Computed properties of Ca3PF3 (P21/m)

This crystal was built from Ba3NF3 (P21/m) by replacing Ba by Ca, then replacing N by P.

How was it computed?
Structure relaxed by r2SCAN in a DFT program. Relaxed separately: the hybrid HSE06 and PBEsol.

Computing times, on virtual CPUs of a shared AMD EPYC server
Method | k-points | One run
r2SCAN | 4×8×3 | 2.1 min on 1 CPU
PBEsol | 4×8×3 | 62 s on 1 CPU
r2SCAN+D3(BJ)-ATM | 4×8×3 | 71 s on 1 CPU
HSE06 | 3×5×2 | 1.9 min on 2 CPUs
One run is the wall time to compute the 14-atom cell from scratch, at fixed geometry with those k-points, plus any analysis of its bands, orbitals and charges, which differs between methods. Semilocal runs correct the energies, forces and stresses of HSE06 for a coarse k-mesh, and a single run's time leaves them out.

An atom moved by 2.2 Å as the cell relaxed, so its bonds may not be those that it was built with. A machine-learned potential finds that this structure, once disturbed, distorts and gains at least 22 meV per atom. The formation energy's elemental references include orthorhombic P. The HSE06 k-mesh is coarse, which can put its gap about 0.05 eV off.

Where are the atoms?
The crystal is monoclinic (P21/m). Its primitive cell in extended XYZ format, in Å:
14
Lattice="7.3159 0 0.0663 0 4.1785 0 -2.0268 0 9.422" pbc="T T T"
P -0.087 3.134 6.388
P 5.376 1.045 3.101
F 6.485 3.134 0.145
F -1.196 1.045 9.343
F 1.737 3.134 1.919
F 3.552 1.045 7.569
F 3.431 3.134 5.564
F 1.858 1.045 3.924
Ca 0 3.134 3.447
Ca 5.289 1.045 6.041
Ca -0.631 3.134 9.127
Ca 5.92 1.045 0.361
Ca 3.456 3.134 3.362
Ca 1.833 1.045 6.126

What does the calculation predict?
Band gap (eV): r2SCAN gives 1.25, HSE06 gives 1.74, PBEsol gives 1.00
Formation energy (eV/atom): r2SCAN gives −3.061, HSE06 gives −2.934, PBEsol gives −2.822
Volume per atom (Å³): r2SCAN gives 20.61, HSE06 gives 20.86, PBEsol gives 20.24
Harmonic-mean electron mass (m_e): r2SCAN gives 0.610, HSE06 gives 0.571, PBEsol gives 0.547

In r2SCAN the gap is nearly direct; the valence edge is mainly P p.

What is known of its stability?
At 0 K, r2SCAN finds it unstable, with imaginary vibration at the zone centre (down to 103i cm⁻¹).